Relaxed structures: Ir11Ni

A uniaxial stress strained Ir11Ni along [1-100]. Positive strain is tensile. The atoms and the rest of the lattice relaxed, so that the only stress is the imposed one.

Ir11Ni (P-6m2), -1.2% uniaxial strain along [1-100], relaxed in PBE:
{"group": "Amm2", "cell": {"a": 26.551, "b": 2.745, "c": 4.682}, "sites": [["Ir", "2a", 0, 0, 0.6655], ["Ir", "4c", 0.0847, 0, 0.3315], ["Ir", "4c", 0.1693, 0, 0.6666], ["Ir", "4c", 0.254, 0, 0.3332], ["Ir", "4c", 0.3385, 0, 0.668], ["Ir", "4c", 0.4222, 0, 0.3335], ["Ni", "2b", 0.5, 0, 0.6688]]}

Ir11Ni (P-6m2), +1.2% uniaxial strain along [1-100], relaxed in PBE:
{"group": "Amm2", "cell": {"a": 26.383, "b": 2.729, "c": 4.796}, "sites": [["Ir", "2a", 0, 0, 0.3324], ["Ir", "4c", 0.0848, 0, 0.6647], ["Ir", "4c", 0.1694, 0, 0.3334], ["Ir", "4c", 0.254, 0, 0.6664], ["Ir", "4c", 0.3386, 0, 0.3348], ["Ir", "4c", 0.4222, 0, 0.6668], ["Ni", "2b", 0.5, 0, 0.3356]]}

Ir11Ni (P-6m2), +2.4% uniaxial strain along [1-100], relaxed in PBE:
{"group": "Amm2", "cell": {"a": 26.275, "b": 2.723, "c": 4.853}, "sites": [["Ir", "2a", 0, 0, 0.3318], ["Ir", "4c", 0.0847, 0, 0.6628], ["Ir", "4c", 0.1694, 0, 0.3336], ["Ir", "4c", 0.254, 0, 0.666], ["Ir", "4c", 0.3385, 0, 0.336], ["Ir", "4c", 0.4222, 0, 0.6668], ["Ni", "2b", 0.5, 0, 0.3379]]}

Ir11Ni (P-6m2), +2.4% uniaxial strain along [1-100], other dimensions held, relaxed in PBE:
{"group": "Amm2", "cell": {"a": 26.472, "b": 2.736, "c": 4.853}, "sites": [["Ir", "2a", 0, 0, 0.3318], ["Ir", "4c", 0.0847, 0, 0.6635], ["Ir", "4c", 0.1693, 0, 0.3334], ["Ir", "4c", 0.2538, 0, 0.6663], ["Ir", "4c", 0.3384, 0, 0.3355], ["Ir", "4c", 0.422, 0, 0.6669], ["Ni", "2b", 0.5, 0, 0.337]]}
